Relaxed structures: TiSe2

In a sheet of TiSe2, every Se atom was replaced by S or Te. Each began in the structure of TiSe2, and the atoms and the in-plane lattice relaxed within its symmetry.

A sheet of TiS2, held on the lattice of TiSe2, relaxed in r2SCAN:
3
Lattice="3.5574 0 0 -1.7787 3.0808 0 0 0 16.1052" pbc="T T F"
S 1.779 1.027 6.705
Ti 0 0 8.053
S 0 2.054 9.4
